Relaxed structures: Ga2AlB5N8

The amount of C in Ga2AlB5N8 was varied, by putting it in place of one N atom (site 6 of 8) in cells of 64 and 16 atoms. In each cell the atoms and the lattice relaxed.

C substituting for N (site 6 of 8) in Ga2AlB5N8 (R3m), 3.12% C, spin-polarized, relaxed in r2SCAN:
{"group": "R3m", "cell": {"a": 5.582, "c": 55.448}, "sites": [["Al", "3a", 0, 0, 0.2548], ["Al", "9b", 0.1667, 0.3335, 0.588], ["B", "3a", 0, 0, 0.0017], ["B", "3a", 0, 0, 0.3722], ["B", "3a", 0, 0, 0.6313], ["B", "3a", 0, 0, 0.7423], ["B", "3a", 0, 0, 0.8801], ["B", "9b", 0.0001, 0.5001, 0.0017], ["B", "9b", 0.0003, 0.5001, 0.8803], ["B", "9b", 0.1667, 0.3334, 0.9646], ["B", "9b", 0.1672, 0.3344, 0.0761], ["B", "9b", 0.1673, 0.3345, 0.7054], ["C", "3a", 0, 0, 0.7701], ["Ga", "3a", 0, 0, 0.1187], ["Ga", "3a", 0, 0, 0.5032], ["Ga", "9b", 0.0001, 0.5001, 0.1199], ["Ga", "9b", 0.1675, 0.3351, 0.8358], ["N", "3a", 0, 0, 0.0291], ["N", "3a", 0, 0, 0.1528], ["N", "3a", 0, 0, 0.2885], ["N", "3a", 0, 0, 0.3998], ["N", "3a", 0, 0, 0.5378], ["N", "3a", 0, 0, 0.6589], ["N", "3a", 0, 0, 0.9076], ["N", "9b", 0.0003, 0.5002, 0.0293], ["N", "9b", 0.0004, 0.5002, 0.9077], ["N", "9b", 0.0028, 0.5014, 0.1538], ["N", "9b", 0.1667, 0.3334, 0.9922], ["N", "9b", 0.1667, 0.3334, 0.6218], ["N", "9b", 0.167, 0.3339, 0.8707], ["N", "9b", 0.1677, 0.3353, 0.7329], ["N", "9b", 0.1677, 0.3354, 0.1034]]}

C substituting for N (site 6 of 8) in Ga2AlB5N8 (R3m), 3.12% C, spin-polarized, relaxed in PBEsol (doubtful):
{"group": "R3m", "cell": {"a": 5.565, "c": 55.536}, "sites": [["Al", "3a", 0, 0, 0.2549], ["Al", "9b", 0.1668, 0.3335, 0.5882], ["B", "3a", 0, 0, 0.0017], ["B", "3a", 0, 0, 0.3721], ["B", "3a", 0, 0, 0.6314], ["B", "3a", 0, 0, 0.7421], ["B", "3a", 0, 0, 0.88], ["B", "9b", 0.0001, 0.5001, 0.0017], ["B", "9b", 0.0003, 0.5002, 0.8802], ["B", "9b", 0.1667, 0.3334, 0.9647], ["B", "9b", 0.1672, 0.3344, 0.0759], ["B", "9b", 0.1672, 0.3345, 0.7054], ["C", "3a", 0, 0, 0.7699], ["Ga", "3a", 0, 0, 0.1186], ["Ga", "3a", 0, 0, 0.5034], ["Ga", "9b", 0.1667, 0.3335, 0.4533], ["Ga", "9b", 0.1676, 0.3353, 0.8359], ["N", "3a", 0, 0, 0.0292], ["N", "3a", 0, 0, 0.1526], ["N", "3a", 0, 0, 0.2888], ["N", "3a", 0, 0, 0.3997], ["N", "3a", 0, 0, 0.5379], ["N", "3a", 0, 0, 0.659], ["N", "3a", 0, 0, 0.9074], ["N", "9b", 0.0003, 0.5002, 0.0293], ["N", "9b", 0.0004, 0.5002, 0.9076], ["N", "9b", 0.003, 0.5015, 0.1538], ["N", "9b", 0.1667, 0.3334, 0.9923], ["N", "9b", 0.1667, 0.3334, 0.6221], ["N", "9b", 0.167, 0.334, 0.8708], ["N", "9b", 0.1676, 0.3352, 0.7329], ["N", "9b", 0.1679, 0.3358, 0.1031]]}

C substituting for N (site 6 of 8) in Ga2AlB5N8 (R3m), 12.5% C, relaxed in r2SCAN:
16
Lattice="-2.7802 0 0 1.3901 -2.4078 0 1.3901 0.8026 18.6965" pbc="T T T"
N -1.39 -0.803 0.465
B -1.39 -0.803 1.995
N 0 -1.605 2.521
Al 0 -1.605 4.394
N 0 0 5.158
B 0 0 6.677
N -1.39 -0.803 7.201
Ga -1.39 -0.803 9.133
N 0 -1.605 10.011
Ga 0 -1.605 11.891
C 0 0 12.926
B 0 0 14.509
N 1.39 -0.803 15.049
B 1.39 -0.803 16.576
N 0 -1.605 17.105
B 0 -1.605 18.633

C substituting for N (site 6 of 8) in Ga2AlB5N8 (R3m), 12.5% C, relaxed in PBEsol:
16
Lattice="-2.7703 0 0 1.3852 -2.3992 0 1.3852 0.7997 18.7286" pbc="T T T"
N -1.385 -0.8 0.459
B -1.385 -0.8 1.992
N 0 -1.599 2.51
Al 0 -1.599 4.391
N 0 0 5.173
B 0 0 6.693
N -1.385 -0.8 7.208
Ga -1.385 -0.8 9.143
N 0 -1.599 10.034
Ga 0 -1.599 11.913
C 0 0 12.963
B 0 0 14.547
N 1.385 -0.8 15.079
B 1.385 -0.8 16.61
N 0 -1.599 17.133
B 0 -1.599 18.665
